Li4AgAu3Se4 (C2/m)

Li4AgAu3Se4 was derived from LiAgS (Cmme) by replacing 75% of the Ag by Au in an ordered pattern, then replacing S by Se.

Our DFT code relaxed the cell in PBEsol, with our DFT code's soft PAW datasets, plane waves to 420 eV, Gaussian smearing of 0.02 eV. A copy was also relaxed with the hybrid HSE06 (our DFT code), the machine-learned potential SevenNet-l3i5 and r2SCAN (our DFT code).

Computing times, on virtual CPUs of a shared AMD EPYC server
Method | k-points | One run
PBEsol (our DFT code) | 5×5×5 | 76 s on 1 CPU
r2SCAN (our DFT code) | 5×5×5 | 55 s on 1 CPU
RS-DDH (our DFT code) | 3×3×3 | 47 s on 2 CPUs
HSE06 (our DFT code) | 3×3×3 | 45 s on 2 CPUs
HSE06 (VASP) | 3×3×3 | not given
SevenNet-l3i5 | n/a | under 1 s on 1 CPU
One run is the wall time to compute the 12-atom cell from scratch, at fixed geometry with those k-points, plus any analysis of its bands, orbitals and charges, which differs between methods. One run of RS-DDH (our DFT code) leaves out the run for its permittivity. Semilocal runs correct the energies, forces and stresses of HSE06 (our DFT code) for a coarse k-mesh, and a single run's time leaves them out.

The HSE06 k-mesh is coarse, which can put its gap about 0.05 eV off.

Property | PBEsol | HSE06 | SevenNet-l3i5 | r2SCAN
Band gap (eV) | 1.55 | 2.34 | n/a | 1.86
Formation energy (eV/atom) | −0.591 | −0.747 | −0.656 | −0.735
Volume per atom (Å³) | 21.17 | 22.19 | 22.47 | 21.86
Bulk modulus (GPa) | 31 | 32 | 30 | 34
Harmonic-mean electron mass (m_e) | 0.273 | 0.320 | n/a | 0.322
Harmonic-mean hole mass (m_e) | 0.63 | 0.51 | n/a | 0.50
Long-wavelength refractive index | 2.63 | n/a | n/a | 2.43
Shear modulus (GPa) | 6 | 9 | 5 | 8
Debye temperature from elasticity (K) | 115 | 140 | 110 | 129
Highest TO phonon at Γ (cm⁻¹) | 363 | 363 | 341 | 377

In PBEsol the gap is indirect; the valence edge is mainly Se p and Au d. HLE17 in the program VASP has no result, as it failed a test of convergence.

At 0 K, PBEsol finds it unstable, with imaginary vibration at the zone centre (down to 32i cm⁻¹).

The crystal is monoclinic, C2/m (No. 12), with a = 12.423 Å, b = 7.291 Å, c = 6.474 Å, β = 120.0°. Its sites are Li 8j (0.2461, 0.257, 0.243); Se 4i (0.1675, 0, 0.412), 4i (0.3302, 0, 0.084); Au 2b (0, 1/2, 0), 2c (0, 0, 1/2), 2a (0, 0, 0); Ag 2d (0, 1/2, 1/2). Li has 4 Se at 2.55 to 2.62 Å.